Relaxed structures: AlBNP

In AlBNP, every Al atom was replaced by Ga or In. Each began in the structure of AlBNP, and the atoms and the lattice relaxed within its symmetry.

GaBNP (P3m1), held on the lattice of AlBNP, relaxed in PBE:
{"group": "P3m1", "cell": {"a": 3.175, "c": 5.333}, "sites": [["B", "1a", 0, 0, 0.9589], ["Ga", "1c", "2/3", "1/3", 0.5321], ["N", "1a", 0, 0, 0.664], ["P", "1c", "2/3", "1/3", 0.095]]}
